Lu2Sc2N2O3 (Cm)

This crystal was modelled from La4N2O3 (C2/m) by replacing La by Lu, then replacing 50% of the Lu by Sc in an ordered pattern.

Method
Our DFT code relaxed the cell in r2SCAN, with our DFT code's soft PAW datasets, plane waves to 500 eV, Gaussian smearing of 0.02 eV. That geometry also served for the hybrid HSE06 (our DFT code). A copy was also relaxed with PBEsol (our DFT code).

Computing times, on virtual CPUs of a shared AMD EPYC server
Method | k-points | One run
r2SCAN (our DFT code) | 8×8×8 | 2.9 min on 1 CPU
PBEsol (our DFT code) | 8×8×8 | 1.9 min on 1 CPU
OFR2 (VASP) | 8×8×8 | not given
r2SCAN+D3(BJ)-ATM (our DFT code) | 8×8×8 | 1.7 min on 1 CPU
HSE06 (our DFT code) | 5×5×5 | 84 s on 2 CPUs
PBE0 (our DFT code) | 5×5×5 | 85 s on 2 CPUs
One run is the wall time to compute the 9-atom cell from scratch, at fixed geometry with those k-points, plus any analysis of its bands, orbitals and charges, which differs between methods.

Structure
data_Lu2Sc2N2O3
_symmetry_space_group_name_H-M 'Cm'
_symmetry_Int_Tables_number 8
_cell_length_a 10.642
_cell_length_b 3.235
_cell_length_c 8.295
_cell_angle_alpha 90
_cell_angle_beta 122.02
_cell_angle_gamma 90
loop_
_atom_site_label
_atom_site_fract_x
_atom_site_fract_y
_atom_site_fract_z
N1 0.6179 0 0.3648
N2 0.3677 0 0.6351
O1 0.0035 0 0.0085
O2 0.8089 0 0.1746
O3 0.1984 0 0.8228
Sc1 0.7586 0 0.6624
Lu1 0.2389 0 0.3294
Lu2 0.5844 0 0.8803
Sc2 0.4218 0 0.1221

Stability
At 0 K, r2SCAN finds no imaginary vibration at the zone centre. Its r2SCAN energy of mixing from Lu4N2O3 and Sc4N2O3 in the C2/m structure is +13 meV/atom.

Properties
Band gap (eV): r2SCAN gives 2.19, HSE06 gives 3.10, PBEsol gives 1.77
Formation energy (eV/atom): r2SCAN gives −2.861, PBEsol gives −2.665
Volume per atom (Å³): r2SCAN gives 13.45, PBEsol gives 13.24
Mean static permittivity: r2SCAN gives 19.9, PBEsol gives 21.2
Bulk modulus (GPa): PBEsol gives 141

In r2SCAN the gap is indirect; the conduction edge is mainly Sc d and Lu d.